Relaxed structures: Ba2TiO4

In Ba2TiO4, one O atom in 16 (site 1 of 4) was replaced by H or Br. All runs used one cell of 28 atoms, in which the atoms and the lattice relaxed.

H substituting for O (site 1 of 4) in Ba2TiO4 (P21/c), 1 in 16, spin-polarized, relaxed in HSE06:
28
Lattice="6.1797 0.0014 0.0736 0.0014 7.6897 0.0371 0.6847 0.0508 10.5416" pbc="T T T"
O 1.351 3.935 0.669
Ba 1.486 6.488 0.702
O 4.184 6.321 0.802
Ti 1.755 2.233 1.003
H 0.143 1.255 1.344
O 3.233 1.932 2.031
Ba 4.975 3.949 2.224
Ba 4.629 0.025 3.256
O 0.394 5.833 3.263
O 3.321 5.267 3.909
Ti 1.765 6.061 4.431
O 2.106 0.109 4.635
O 5.457 2.472 4.59
Ba 1.959 2.66 4.581
O 1.379 5.26 6.017
O 4.794 7.661 6.042
Ti 5.11 1.718 6.207
Ba 4.918 5.132 6.174
O 3.598 2.521 6.813
O 6.511 2.004 7.324
Ba 2.168 7.693 7.464
Ba 1.897 3.814 8.502
O 3.759 5.818 8.632
O 6.69 6.305 9.116
Ti 5.173 5.55 9.745
Ba 5.245 1.297 9.775
O 2.636 1.27 9.898
O 5.484 3.805 9.982

H substituting for O (site 1 of 4) in Ba2TiO4 (P21/c), 1 in 16, spin-polarized, relaxed in PBEsol:
28
Lattice="6.1068 0.0067 0.0683 0.008 7.6238 0.0355 0.6687 0.0492 10.4466" pbc="T T T"
O 1.397 3.91 0.675
Ba 1.474 6.446 0.724
O 4.141 6.269 0.83
Ti 1.709 2.195 0.988
H 0.088 1.25 1.285
O 3.233 1.863 1.913
Ba 4.911 3.89 2.195
Ba 4.587 0.026 3.222
O 0.379 5.759 3.225
O 3.308 5.206 3.877
Ti 1.751 6.008 4.392
O 5.326 2.465 4.528
O 2.089 0.131 4.581
Ba 1.905 2.658 4.556
O 1.374 5.215 5.994
O 4.743 7.563 5.997
Ba 4.853 5.056 6.118
Ti 5.036 1.698 6.154
O 3.532 2.485 6.806
O 6.472 2.021 7.224
Ba 2.149 7.637 7.379
Ba 1.869 3.802 8.432
O 3.696 5.796 8.559
O 6.634 6.301 9.052
Ba 5.177 1.279 9.669
Ti 5.118 5.518 9.665
O 2.55 1.302 9.795
O 5.468 3.768 9.868

H substituting for O (site 1 of 4) in Ba2TiO4 (P21/c), 1 in 16, spin-polarized, relaxed in r2SCAN:
28
Lattice="6.1542 0.0067 0.0565 0.0078 7.6962 0.0378 0.6526 0.0523 10.5478" pbc="T T T"
O 1.402 3.944 0.693
Ba 1.49 6.503 0.731
O 4.2 6.32 0.824
Ti 1.718 2.218 1
H 0.105 1.252 1.313
O 3.26 1.863 1.901
Ba 4.937 3.93 2.205
Ba 4.622 0.021 3.246
O 0.379 5.793 3.285
O 3.315 5.264 3.906
Ti 1.761 6.065 4.438
O 2.084 0.125 4.605
O 5.338 2.481 4.563
Ba 1.913 2.686 4.594
O 1.399 5.274 6.047
O 4.783 7.651 6.066
Ti 5.061 1.721 6.199
Ba 4.889 5.114 6.186
O 3.559 2.509 6.861
O 6.503 2.065 7.253
Ba 2.135 7.715 7.451
Ba 1.876 3.836 8.518
O 3.708 5.874 8.663
O 6.651 6.348 9.115
Ba 5.187 1.294 9.753
Ti 5.14 5.572 9.751
O 2.526 1.321 9.885
O 5.466 3.812 9.939

Br substituting for O (site 1 of 4) in Ba2TiO4 (P21/c), 1 in 16, spin-polarized, relaxed in HSE06:
28
Lattice="6.2976 0.1367 -0.1121 0.1703 7.7249 0.0091 0.3762 0.024 10.8789" pbc="T T T"
O 2.557 4.044 0.245
Ba 1.885 6.5 0.331
O 4.486 6.346 0.606
Ti 2.175 2.391 0.763
Br 6.315 1.296 1.609
Ba 4.698 4.136 2.2
O 2.952 2.128 2.402
Ba 4.327 7.707 3.419
O 6.241 5.742 3.741
O 2.997 5.344 3.854
Ba 1.652 2.647 4.644
Ti 1.514 6.055 4.639
O 5.251 2.632 4.676
O 1.712 0.082 4.833
O 4.777 7.749 6.019
Ti 5.016 1.767 6.234
Ba 4.925 5.19 6.165
O 1.404 5.29 6.286
O 3.576 2.495 7.063
O 6.491 2.085 7.264
Ba 2.221 7.744 7.571
Ba 1.896 3.88 8.575
O 3.839 5.886 8.746
O 6.703 6.672 9.217
Ba 5.191 1.572 9.605
Ti 5.291 5.695 9.854
O 5.926 4.011 9.974
O 2.562 1.314 10.112

Br substituting for O (site 1 of 4) in Ba2TiO4 (P21/c), 1 in 16, spin-polarized, relaxed in PBEsol:
28
Lattice="6.2294 0.1424 -0.109 0.1773 7.6322 0.005 0.3748 0.0185 10.7247" pbc="T T T"
O 2.67 3.992 0.193
Ba 1.86 6.403 0.367
O 4.447 6.349 0.61
Ti 2.088 2.414 0.765
Br 6.267 1.257 1.623
Ba 4.718 4.066 2.123
O 2.961 2.096 2.309
Ba 4.281 7.597 3.352
O 6.141 5.68 3.681
O 2.969 5.267 3.758
O 5.184 2.606 4.574
Ba 1.645 2.657 4.569
Ti 1.496 5.994 4.554
O 1.7 0.116 4.753
O 4.729 7.628 5.948
Ti 4.955 1.745 6.143
Ba 4.858 5.099 6.069
O 1.4 5.22 6.201
O 3.492 2.469 6.948
O 6.416 2.099 7.19
Ba 2.208 7.66 7.464
Ba 1.864 3.847 8.45
O 3.801 5.798 8.597
O 6.659 6.574 9.068
Ba 5.125 1.533 9.512
Ti 5.241 5.616 9.729
O 5.919 3.941 9.935
O 2.483 1.298 9.992

Br substituting for O (site 1 of 4) in Ba2TiO4 (P21/c), 1 in 16, spin-polarized, relaxed in r2SCAN:
28
Lattice="6.2917 0.1485 -0.1172 0.185 7.6994 0.0011 0.3666 0.0137 10.8366" pbc="T T T"
O 2.701 4.016 0.188
Ba 1.883 6.451 0.366
O 4.501 6.399 0.6
Ti 2.115 2.434 0.766
Br 6.329 1.27 1.634
Ba 4.757 4.107 2.148
O 2.982 2.116 2.328
Ba 4.325 7.671 3.379
O 6.224 5.728 3.714
O 2.983 5.32 3.779
O 5.208 2.625 4.629
Ba 1.66 2.675 4.616
Ti 1.516 6.043 4.598
O 1.709 0.102 4.808
O 4.795 7.705 6.007
Ba 4.912 5.15 6.14
Ti 5 1.761 6.202
O 1.438 5.256 6.246
O 3.542 2.48 7.029
O 6.471 2.128 7.236
Ba 2.219 7.723 7.543
Ba 1.879 3.874 8.536
O 3.839 5.853 8.694
O 6.701 6.637 9.153
Ba 5.156 1.558 9.593
Ti 5.286 5.673 9.822
O 5.963 3.993 10.01
O 2.482 1.312 10.088
